Ti3Ru4Ir2Al3 (P-3m1)

Ti3Ru4Ir2Al3 was derived from Ti3Ru4Ni2Al3 (P-3m1; itself made from TiRu2Al by substitution) by rearranging the Ni and Ru atoms into a pattern of space group P-3m1, then replacing Ni by Ir.

How was it computed?
VASP relaxed the cell in PBEsol, with PBE PAW potentials (Al, Ti_sv, Ru_pv, Ir), a 450 eV cutoff, Gaussian smearing of 0.1 eV. A copy was also relaxed with the machine-learned potential MACE-MPA-0.

Computing times, on virtual CPUs of a shared Intel Xeon server
Method | k-points | One run
PBEsol (VASP) | 8×8×3 | 2.7 min on 1 CPU
TM (VASP) | 8×8×3 | 6.5 min on 2 CPUs
r2SCAN (VASP) | 8×8×3 | 4.6 min on 2 CPUs
MACE-MPA-0 | n/a | under 1 s on 1 CPU
One run is the wall time to compute the 12-atom cell from scratch, at fixed geometry with those k-points, plus any analysis of its bands, orbitals and charges, which differs between methods.

The density of states is a broadened average over interpolated bands, and can be 20% or more from the value at the Fermi level itself. A review of the runs doubts the density of states, as the average over energy may be far from the value at the Fermi level itself, and can even change the other way.

Where are the atoms?
Trigonal, P-3m1 (No. 164), with a = 4.269 Å, c = 10.433 Å
Al 2d (2/3, 1/3, 0.3350), 1a (0, 0, 0)
Ti 2d (1/3, 2/3, 0.1728), 1b (0, 0, 1/2)
Ir 2d (2/3, 1/3, 0.0827)
Ru 2d (1/3, 2/3, 0.4162), 2c (0, 0, 0.2482)

What does the calculation predict?
Property | Method and value
Formation energy (eV/atom) | PBEsol gives −0.895, MACE-MPA-0 gives −0.893
Volume per atom (Å³) | PBEsol gives 13.72, MACE-MPA-0 gives 14.25
Bulk modulus (GPa) | MACE-MPA-0 gives 238
Density of states within 0.4 eV of E_F (states/eV per atom) | PBEsol gives 0.50

It has no band gap in PBEsol.

What is known of its stability?
At 0 K, MACE-MPA-0 finds no imaginary vibration in a supercell of 48 atoms.